Hexagonal ZrIrAl from first principles

This crystal was built from UIrAl (P-62m) by replacing U by Zr.

How was it computed?
We optimised the atoms and lattice with plane-wave PBEsol in our DFT code, keeping the symmetry. We then ran the hybrid HSE06 (our DFT code) and the hybrid HSEsol (our DFT code) on the result. For comparison we relaxed it with the machine-learned potential SevenNet-l3i5.

Computing times, on virtual CPUs of a shared Intel Xeon server
Method | k-points | One run
PBEsol (our DFT code) | 6×6×8 | 58 s on 1 CPU
r2SCAN (VASP) | 6×6×8 | not given
HSE06 (our DFT code) | 6×6×8 | 2.9 min on 6 CPUs
HSEsol (our DFT code) | 6×6×8 | 3.6 min on 6 CPUs
SevenNet-l3i5 | n/a | under 1 s on 1 CPU
One run is the wall time to compute the 9-atom cell from scratch, at fixed geometry with those k-points, plus any analysis of its bands, orbitals and charges, which differs between methods.

HSE06 tends to make a metal's bands too wide and its moments too large, so a GGA is often nearer to measurement. HSEsol tends to make a metal's bands too wide and its moments too large, so a GGA is often nearer to measurement. HSEsol is HSE06's screened hybrid on PBEsol in place of PBE. The density of states is a broadened average over interpolated bands, and can be 20% or more from the value at the Fermi level itself.

Where are the atoms?
The crystal is hexagonal (P-62m). Its primitive cell in POSCAR format:
ZrIrAl
1.0
7.0875 0 0
-3.5437 6.1379 0
0 0 3.5241
Al Ir Zr
3 3 3
Direct
0.7425 0.7425 0
0.2575 0 0
0 0.2575 0
0.6667 0.3333 0
0.3333 0.6667 0
0 0 0.5
0.4043 0.4043 0.5
0.5957 0 0.5
0 0.5957 0.5

What is known of its stability?
At 0 K, SevenNet-l3i5 finds it unstable, with imaginary vibration in a supercell of 18 atoms (down to 89i cm⁻¹).

What does the calculation predict?
Formation energy (eV/atom): PBEsol gives −0.911, SevenNet-l3i5 gives −0.937
Volume per atom (Å³): PBEsol gives 17.03, SevenNet-l3i5 gives 17.62
Bulk modulus (GPa): SevenNet-l3i5 gives 145
Density of states at E_F (states/eV per atom): PBEsol gives 0.57, HSE06 gives 0.43, HSEsol gives 0.43

It has no band gap in PBEsol, and the states at the Fermi level are mainly Zr d, Al p and Ir d. It has none in HSE06 or HSEsol either.